YCeO3 (P3m1)

YCeO3 was built from LaCeO3 (P3m1; itself made from Ce2O3 by substitution) by replacing La by Y.

PBEsol: plane-wave DFT (VASP), gave the structure
MACE-MPA-0: machine-learned potential, relaxed for itself

Computing times, on virtual CPUs of a shared server
Method | k-points | One run
PBEsol (VASP) | 11×11×6 | 4.4 min on 1 CPU
MACE-MPA-0 | n/a | under 1 s on 1 CPU
One run is the wall time to compute the 5-atom cell from scratch, at fixed geometry with those k-points, plus any analysis of its bands, orbitals and charges, which differs between methods.

PBEsol: The 4f electrons are frozen in the core as in Lu3+, so there are no 4f levels or moments. Bulk YCeO3 was computed with parallel spins. At its relaxed geometry under PBEsol, one antiparallel start ends about 60 meV per magnetic atom higher, and no other order was tried.

{"space_group": "P3m1 (No. 156)", "abc_angstrom": [3.724, 3.724, 5.868], "angles": [90, 90, 120], "sites": [["O", "1a", 0, 0, 0.3631], ["O", "1c", 0.6667, 0.3333, 0.6567], ["O", "1b", 0.3333, 0.6667, 0.998], ["Y", "1a", 0, 0, 0.744], ["Ce", "1c", 0.6667, 0.3333, 0.2382]]}

Ce has 7 O at 2.27 to 2.57 Å; Y has 7 O at 2.21 to 2.62 Å.

Property | Method and value
Band gap (eV) | PBEsol gives 0.07
Formation energy (eV/atom) | PBEsol gives −3.469, MACE-MPA-0 gives −3.538
Spin moment per atom (μB) | PBEsol gives 0.20
Volume per atom (Å³) | PBEsol gives 14.10, MACE-MPA-0 gives 14.67
Bulk modulus (GPa) | MACE-MPA-0 gives 119

The PBEsol gap is so narrow that the bands may be crossed or inverted.

At 0 K, MACE-MPA-0 finds no imaginary vibration in a supercell of 40 atoms.